Relaxed structures: AgAlO2

Biaxial strain was applied to AgAlO2 in the (11-20) plane. Positive strain is tensile. The atoms and the rest of the lattice relaxed, so that the only stress is the imposed one.

AgAlO2 (P63/mmc), relaxed in GAM (VASP):
{"group": "P6_3/mmc", "cell": {"a": 2.941, "c": 12.51}, "sites": [["Ag", "2c", "1/3", "2/3", 0.25], ["Al", "2a", 0, 0, 0], ["O", "4f", "1/3", "2/3", 0.0761]]}

AgAlO2 (P63/mmc), -1.5% biaxial strain in the (11-20) plane, relaxed in r2SCAN (our DFT code):
{"group": "Cmcm", "cell": {"a": 2.903, "b": 4.913, "c": 12.076}, "sites": [["Ag", "4c", 0, 0.3321, 0.75], ["Al", "4a", 0, 0, 0], ["O", "8f", 0, 0.3333, 0.578]]}

AgAlO2 (P63/mmc), -1.5% biaxial strain in the (11-20) plane, relaxed in PBEsol (our DFT code):
{"group": "Cmcm", "cell": {"a": 2.906, "b": 4.916, "c": 12.006}, "sites": [["Ag", "4c", 0, 0.3322, 0.75], ["Al", "4a", 0, 0, 0], ["O", "8f", 0, 0.3336, 0.5786]]}

AgAlO2 (P63/mmc), -1.5% biaxial strain in the (11-20) plane, relaxed in GAM (VASP):
{"group": "Cmcm", "cell": {"a": 2.963, "b": 5.017, "c": 12.322}, "sites": [["Ag", "4c", 0, 0.3313, 0.75], ["Al", "4a", 0, 0, 0], ["O", "8f", 0, 0.3325, 0.5764]]}

AgAlO2 (P63/mmc), -1.5% biaxial strain in the (11-20) plane, relaxed in r2SCAN+D3(BJ) (our DFT code):
{"group": "Cmcm", "cell": {"a": 2.89, "b": 4.891, "c": 12.043}, "sites": [["Ag", "4c", 0, 0.3322, 0.75], ["Al", "4a", 0, 0, 0], ["O", "8f", 0, 0.3334, 0.5781]]}

AgAlO2 (P63/mmc), -0.75% biaxial strain in the (11-20) plane, relaxed in r2SCAN (our DFT code):
{"group": "Cmcm", "cell": {"a": 2.891, "b": 4.951, "c": 12.168}, "sites": [["Ag", "4c", 0, 0.3327, 0.75], ["Al", "4a", 0, 0, 0], ["O", "8f", 0, 0.3333, 0.5779]]}

AgAlO2 (P63/mmc), -0.75% biaxial strain in the (11-20) plane, relaxed in PBEsol (our DFT code):
{"group": "Cmcm", "cell": {"a": 2.893, "b": 4.954, "c": 12.098}, "sites": [["Ag", "4c", 0, 0.3328, 0.75], ["Al", "4a", 0, 0, 0], ["O", "8f", 0, 0.3334, 0.5786]]}

AgAlO2 (P63/mmc), -0.75% biaxial strain in the (11-20) plane, relaxed in GAM (VASP):
{"group": "Cmcm", "cell": {"a": 2.951, "b": 5.055, "c": 12.416}, "sites": [["Ag", "4c", 0, 0.3322, 0.75], ["Al", "4a", 0, 0, 0], ["O", "8f", 0, 0.3328, 0.5763]]}

AgAlO2 (P63/mmc), -0.75% biaxial strain in the (11-20) plane, relaxed in r2SCAN+D3(BJ) (our DFT code):
{"group": "Cmcm", "cell": {"a": 2.878, "b": 4.929, "c": 12.135}, "sites": [["Ag", "4c", 0, 0.3328, 0.75], ["Al", "4a", 0, 0, 0], ["O", "8f", 0, 0.3333, 0.5781]]}

AgAlO2 (P63/mmc), +0.75% biaxial strain in the (11-20) plane, relaxed in r2SCAN (our DFT code):
{"group": "Cmcm", "cell": {"a": 2.87, "b": 5.026, "c": 12.352}, "sites": [["Ag", "4c", 0, 0.334, 0.25], ["Al", "4a", 0, 0, 0], ["O", "8f", 0, 0.3335, 0.0778]]}

AgAlO2 (P63/mmc), +0.75% biaxial strain in the (11-20) plane, relaxed in PBEsol (our DFT code):
{"group": "Cmcm", "cell": {"a": 2.871, "b": 5.029, "c": 12.281}, "sites": [["Ag", "4c", 0, 0.334, 0.25], ["Al", "4a", 0, 0, 0], ["O", "8f", 0, 0.3334, 0.0784]]}

AgAlO2 (P63/mmc), +0.75% biaxial strain in the (11-20) plane, relaxed in GAM (VASP):
{"group": "Cmcm", "cell": {"a": 2.93, "b": 5.131, "c": 12.604}, "sites": [["Ag", "4c", 0, 0.3344, 0.25], ["Al", "4a", 0, 0, 0], ["O", "8f", 0, 0.334, 0.076]]}

AgAlO2 (P63/mmc), +0.75% biaxial strain in the (11-20) plane, relaxed in r2SCAN+D3(BJ) (our DFT code):
{"group": "Cmcm", "cell": {"a": 2.857, "b": 5.003, "c": 12.318}, "sites": [["Ag", "4c", 0, 0.334, 0.25], ["Al", "4a", 0, 0, 0], ["O", "8f", 0, 0.3335, 0.0779]]}

AgAlO2 (P63/mmc), +1.5% biaxial strain in the (11-20) plane, relaxed in r2SCAN (our DFT code):
{"group": "Cmcm", "cell": {"a": 2.86, "b": 5.063, "c": 12.444}, "sites": [["Ag", "4c", 0, 0.3348, 0.25], ["Al", "4a", 0, 0, 0], ["O", "8f", 0, 0.3339, 0.0776]]}

AgAlO2 (P63/mmc), +1.5% biaxial strain in the (11-20) plane, relaxed in PBEsol (our DFT code):
{"group": "Cmcm", "cell": {"a": 2.86, "b": 5.066, "c": 12.372}, "sites": [["Ag", "4c", 0, 0.3346, 0.25], ["Al", "4a", 0, 0, 0], ["O", "8f", 0, 0.3336, 0.0783]]}

AgAlO2 (P63/mmc), +1.5% biaxial strain in the (11-20) plane, relaxed in GAM (VASP):
{"group": "Cmcm", "cell": {"a": 2.92, "b": 5.17, "c": 12.697}, "sites": [["Ag", "4c", 0, 0.3356, 0.25], ["Al", "4a", 0, 0, 0], ["O", "8f", 0, 0.3348, 0.0757]]}

AgAlO2 (P63/mmc), +1.5% biaxial strain in the (11-20) plane, relaxed in r2SCAN+D3(BJ) (our DFT code):
{"group": "Cmcm", "cell": {"a": 2.847, "b": 5.04, "c": 12.41}, "sites": [["Ag", "4c", 0, 0.3347, 0.25], ["Al", "4a", 0, 0, 0], ["O", "8f", 0, 0.3337, 0.0778]]}

AgAlO2 (P63/mmc), +1.5% biaxial strain in the (11-20) plane, other dimensions held, relaxed in r2SCAN (our DFT code):
{"group": "Cmcm", "cell": {"a": 2.88, "b": 5.063, "c": 12.444}, "sites": [["Ag", "4c", 0, 0.3343, 0.25], ["Al", "4a", 0, 0, 0], ["O", "8f", 0, 0.3337, 0.0775]]}

AgAlO2 (P63/mmc), +1.5% biaxial strain in the (11-20) plane, other dimensions held, relaxed in PBEsol (our DFT code):
{"group": "Cmcm", "cell": {"a": 2.882, "b": 5.066, "c": 12.372}, "sites": [["Ag", "4c", 0, 0.3343, 0.25], ["Al", "4a", 0, 0, 0], ["O", "8f", 0, 0.3336, 0.0782]]}

AgAlO2 (P63/mmc), +1.5% biaxial strain in the (11-20) plane, other dimensions held, relaxed in GAM (VASP):
{"group": "Cmcm", "cell": {"a": 2.941, "b": 5.17, "c": 12.697}, "sites": [["Ag", "4c", 0, 0.335, 0.25], ["Al", "4a", 0, 0, 0], ["O", "8f", 0, 0.3344, 0.0756]]}

AgAlO2 (P63/mmc), +1.5% biaxial strain in the (11-20) plane, other dimensions held, relaxed in r2SCAN+D3(BJ) (our DFT code):
{"group": "Cmcm", "cell": {"a": 2.867, "b": 5.04, "c": 12.41}, "sites": [["Ag", "4c", 0, 0.3343, 0.25], ["Al", "4a", 0, 0, 0], ["O", "8f", 0, 0.3337, 0.0777]]}
